Relaxed structures: CuGaSe2

In CuGaSe2, every Se atom was replaced by O or Te. Each began in the structure of CuGaSe2, and the atoms and the lattice relaxed within its symmetry.

CuGaSe2 (I-42d), relaxed in PBEsol+D3 (SIESTA):
{"group": "I-42d", "cell": {"a": 5.565, "c": 11.113}, "sites": [["Cu", "4a", 0, 0, 0], ["Ga", "4b", 0, 0, 0.5], ["Se", "8d", 0.2433, 0.75, 0.125]]}

CuGaTe2 (I-42d), relaxed in PBEsol+D3 (SIESTA):
{"group": "I-42d", "cell": {"a": 5.98, "c": 11.977}, "sites": [["Cu", "4a", 0, 0, 0], ["Ga", "4b", 0, 0, 0.5], ["Te", "8d", 0.2372, 0.75, 0.125]]}
